Relaxed structures: MgAl2

Films of MgAl2 with (10-11) faces were cut to different thicknesses. Each has the bulk's composition, and bare surfaces. Indices refer to the conventional cell of the ordered crystal (P-3m1). On the cubic axes of the simpler crystal in which Mg and Al aren't told apart, (10-11) is of the type {755}. The in-plane lattice was held at the bulk's, and all atoms relaxed.

The (10-11) surface of MgAl2 (P-3m1), 5.1 Å film, relaxed in PBEsol (VASP):
12
Lattice="2.9759 0 0 -1.4879 14.4446 0 0 0 17.7032" pbc="T T F"
Mg 0 9.59 7.039
Al 1.488 11.978 7.414
Al 0 14.229 7.579
Al 0 2.05 7.717
Mg 0 6.696 7.909
Al 1.488 4.264 7.951
Mg 1.488 8.668 9.794
Al 0 11.1 9.752
Al 1.488 13.314 9.987
Al 1.488 1.134 10.124
Al 0 3.386 10.29
Mg 1.488 5.773 10.664

The (10-11) surface of MgAl2 (P-3m1), 7.6 Å film, relaxed in PBEsol (VASP):
18
Lattice="2.9759 0 0 -1.4879 14.4446 0 0 0 20.2389" pbc="T T F"
Mg 0 8.884 6.376
Al 1.488 11.307 7.182
Al 0 13.572 7.565
Al 0 1.435 7.906
Al 1.488 3.758 8.272
Mg 0 6.318 8.285
Mg 1.488 9.06 9.151
Al 0 11.577 9.59
Al 1.488 13.976 9.953
Al 1.488 1.847 10.286
Al 0 4.247 10.649
Mg 1.488 6.763 11.088
Mg 0 9.505 11.954
Al 1.488 12.065 11.967
Al 0 14.389 12.333
Al 0 2.252 12.674
Al 1.488 4.517 13.057
Mg 0 6.939 13.863

The (10-11) surface of MgAl2 (P-3m1), 10.1 Å film, relaxed in PBEsol (VASP):
24
Lattice="2.9759 0 0 -1.4879 14.4446 0 0 0 22.7747" pbc="T T F"
Mg 0 8.931 6.239
Al 1.488 11.339 7.166
Al 0 13.613 7.678
Al 0 1.475 8.038
Mg 0 6.343 8.211
Al 1.488 3.819 8.401
Mg 1.488 9.041 8.999
Al 0 11.56 9.636
Al 1.488 13.942 10.061
Al 1.488 1.875 10.406
Al 0 4.297 10.744
Mg 1.488 6.799 11.038
Mg 0 9.484 11.737
Al 1.488 11.986 12.03
Al 0 14.408 12.369
Al 0 2.341 12.713
Al 1.488 4.723 13.139
Mg 0 7.242 13.776
Al 0 12.464 14.373
Mg 1.488 9.94 14.564
Al 0 0.364 14.737
Al 1.488 2.67 15.097
Al 0 4.944 15.609
Mg 1.488 7.352 16.536
